Relaxed structures: In2SeS

In In2SeS, one Se atom in 7 was replaced by Cl, Te or I. All runs used one cell of 28 atoms, in which the atoms and the lattice relaxed.

In2SeS (R3m), relaxed in PBE+D3(BJ) (VASP):
{"group": "R3m", "cell": {"a": 3.956, "c": 24.66}, "sites": [["In", "3a", 0, 0, 0.0024], ["In", "3a", 0, 0, 0.8891], ["S", "3a", 0, 0, 0.3821], ["Se", "3a", 0, 0, 0.1687]]}

Cl substituting for Se in In2SeS (R3m), 1 in 7, relaxed in PBE+D3(BJ) (VASP):
{"group": "R3", "cell": {"a": 10.463, "c": 24.536}, "sites": [["Cl", "3a", 0, 0, 0.1077], ["In", "3a", 0, 0, 0.2858], ["In", "3a", 0, 0, 0.4001], ["In", "9b", 0.049, 0.2398, 0.9469], ["In", "9b", 0.0518, 0.2561, 0.0606], ["In", "9b", 0.1432, 0.7163, 0.3982], ["In", "9b", 0.1435, 0.7166, 0.2841], ["S", "3a", 0, 0, 0.902], ["S", "9b", 0.0492, 0.2368, 0.5701], ["S", "9b", 0.1436, 0.7114, 0.9029], ["Se", "9b", 0.0506, 0.2406, 0.7861], ["Se", "9b", 0.1414, 0.7164, 0.1206]]}

Te substituting for Se in In2SeS (R3m), 1 in 7, relaxed in PBE+D3(BJ) (VASP):
{"group": "R3", "cell": {"a": 10.52, "c": 24.835}, "sites": [["In", "3a", 0, 0, 0.2837], ["In", "3a", 0, 0, 0.396], ["In", "9b", 0.047, 0.2395, 0.9501], ["In", "9b", 0.0491, 0.2455, 0.0625], ["In", "9b", 0.1414, 0.7108, 0.3959], ["In", "9b", 0.1432, 0.7131, 0.2832], ["S", "3a", 0, 0, 0.9057], ["S", "9b", 0.0466, 0.2373, 0.5703], ["S", "9b", 0.1419, 0.7138, 0.9047], ["Se", "9b", 0.0437, 0.2346, 0.7828], ["Se", "9b", 0.1422, 0.7112, 0.1157], ["Te", "3a", 0, 0, 0.1231]]}

I substituting for Se in In2SeS (R3m), 1 in 7, relaxed in PBE+D3(BJ) (VASP):
{"group": "R3", "cell": {"a": 10.543, "c": 24.679}, "sites": [["I", "3a", 0, 0, 0.5946], ["In", "3a", 0, 0, 0.3139], ["In", "3a", 0, 0, 0.428], ["In", "9b", 0.0435, 0.807, 0.9834], ["In", "9b", 0.0475, 0.8106, 0.0975], ["In", "9b", 0.1213, 0.4012, 0.3216], ["In", "9b", 0.1413, 0.4268, 0.4353], ["S", "3a", 0, 0, 0.8121], ["S", "9b", 0.0433, 0.8094, 0.4766], ["S", "9b", 0.1452, 0.4316, 0.8115], ["Se", "9b", 0.0463, 0.8073, 0.2612], ["Se", "9b", 0.1422, 0.4312, 0.5954]]}
